Relaxed structures: Ti4Nb4Rh

In Ti4Nb4Rh, one Nb atom in 12 was replaced by V or Ta. All runs used one cell of 27 atoms, in which the atoms and the lattice relaxed.

Ti4Nb4Rh (I4/mmm), relaxed in PBEsol:
{"group": "I4/mmm", "cell": {"a": 9.612, "c": 3.187}, "sites": [["Nb", "8i", 0, 0.3328, 0], ["Rh", "2a", 0, 0, 0], ["Ti", "8h", 0.1592, 0.1592, 0.5]]}

Ti4Nb4Rh (I4/mmm), relaxed in HSE06:
{"group": "I4/mmm", "cell": {"a": 9.737, "c": 3.172}, "sites": [["Nb", "8i", 0, 0.3354, 0], ["Rh", "2a", 0, 0, 0], ["Ti", "8h", 0.1585, 0.1585, 0.5]]}

V substituting for Nb in Ti4Nb4Rh (I4/mmm), 1 in 12, relaxed in r2SCAN:
{"group": "Imm2", "cell": {"a": 9.569, "b": 9.713, "c": 9.682}, "sites": [["Nb", "2b", 0, 0.5, 0.3302], ["Nb", "4c", 0.1673, 0, 0.8326], ["Nb", "4c", 0.171, 0, 0.4997], ["Nb", "4d", 0, 0.166, 0.6675], ["Nb", "8e", 0.1643, 0.335, 0.1628], ["Rh", "2b", 0, 0.5, 0.6697], ["Rh", "4c", 0.1678, 0, 0.1671], ["Ti", "4d", 0, 0.1585, 0.3251], ["Ti", "4d", 0, 0.1593, 0.0071], ["Ti", "8e", 0.1628, 0.3418, 0.8285], ["Ti", "8e", 0.1669, 0.3411, 0.508], ["V", "2b", 0, 0.5, 0.0046]]}

V substituting for Nb in Ti4Nb4Rh (I4/mmm), 1 in 12, relaxed in PBEsol:
{"group": "Imm2", "cell": {"a": 9.514, "b": 9.604, "c": 9.571}, "sites": [["Nb", "2b", 0, 0.5, 0.3311], ["Nb", "4c", 0.1674, 0, 0.8335], ["Nb", "4c", 0.1705, 0, 0.4987], ["Nb", "4d", 0, 0.1672, 0.6673], ["Nb", "8e", 0.1645, 0.334, 0.1633], ["Rh", "2b", 0, 0.5, 0.6695], ["Rh", "4c", 0.1676, 0, 0.167], ["Ti", "4d", 0, 0.159, 0.3256], ["Ti", "4d", 0, 0.1599, 0.0065], ["Ti", "8e", 0.1633, 0.3415, 0.8289], ["Ti", "8e", 0.1667, 0.3406, 0.5074], ["V", "2b", 0, 0.5, 0.0039]]}

V substituting for Nb in Ti4Nb4Rh (I4/mmm), 1 in 12, relaxed in HSE06:
{"group": "Imm2", "cell": {"a": 9.493, "b": 9.716, "c": 9.692}, "sites": [["Nb", "2b", 0, 0.5, 0.3288], ["Nb", "4c", 0.1673, 0, 0.8312], ["Nb", "4c", 0.1726, 0, 0.5014], ["Nb", "4d", 0, 0.1646, 0.6695], ["Nb", "8e", 0.1634, 0.3372, 0.1608], ["Rh", "2b", 0, 0.5, 0.6699], ["Rh", "4c", 0.1676, 0, 0.1671], ["Ti", "4d", 0, 0.1581, 0.3239], ["Ti", "4d", 0, 0.1582, 0.0067], ["Ti", "8e", 0.161, 0.3417, 0.8294], ["Ti", "8e", 0.1682, 0.3418, 0.5091], ["V", "2b", 0, 0.5, 0.0047]]}

Ta substituting for Nb in Ti4Nb4Rh (I4/mmm), 1 in 12, relaxed in r2SCAN:
{"group": "Imm2", "cell": {"a": 9.608, "b": 9.73, "c": 9.724}, "sites": [["Nb", "2b", 0, 0.5, 0.3318], ["Nb", "4c", 0.1664, 0, 0.8331], ["Nb", "4c", 0.1686, 0, 0.5003], ["Nb", "4d", 0, 0.166, 0.6663], ["Nb", "8e", 0.1671, 0.3331, 0.1674], ["Rh", "2b", 0, 0.5, 0.6674], ["Rh", "4c", 0.1665, 0, 0.1665], ["Ta", "2b", 0, 0.5, 0.0018], ["Ti", "4d", 0, 0.1583, 0.3258], ["Ti", "4d", 0, 0.1601, 0.0077], ["Ti", "8e", 0.1663, 0.3413, 0.5076], ["Ti", "8e", 0.1667, 0.341, 0.8249]]}

Ta substituting for Nb in Ti4Nb4Rh (I4/mmm), 1 in 12, relaxed in PBEsol:
{"group": "Imm2", "cell": {"a": 9.557, "b": 9.619, "c": 9.613}, "sites": [["Nb", "2b", 0, 0.5, 0.3329], ["Nb", "4c", 0.1666, 0, 0.834], ["Nb", "4c", 0.1682, 0, 0.4994], ["Nb", "4d", 0, 0.1669, 0.6665], ["Nb", "8e", 0.1671, 0.3323, 0.1672], ["Rh", "2b", 0, 0.5, 0.6674], ["Rh", "4c", 0.1663, 0, 0.1665], ["Ta", "2b", 0, 0.5, 0.0008], ["Ti", "4d", 0, 0.1589, 0.3262], ["Ti", "4d", 0, 0.1603, 0.0071], ["Ti", "8e", 0.1663, 0.3409, 0.5073], ["Ti", "8e", 0.1669, 0.3405, 0.8254]]}

Ta substituting for Nb in Ti4Nb4Rh (I4/mmm), 1 in 12, relaxed in HSE06:
{"group": "Imm2", "cell": {"a": 9.521, "b": 9.744, "c": 9.735}, "sites": [["Nb", "2b", 0, 0.5, 0.3295], ["Nb", "4c", 0.1664, 0, 0.8316], ["Nb", "4c", 0.1684, 0, 0.5022], ["Nb", "4d", 0, 0.1641, 0.6665], ["Nb", "8e", 0.1674, 0.3346, 0.1679], ["Rh", "2b", 0, 0.5, 0.667], ["Rh", "4c", 0.1667, 0, 0.1666], ["Ta", "2b", 0, 0.5, 0.0034], ["Ti", "4d", 0, 0.1578, 0.3253], ["Ti", "4d", 0, 0.1599, 0.0085], ["Ti", "8e", 0.166, 0.3413, 0.5075], ["Ti", "8e", 0.167, 0.3414, 0.8242]]}
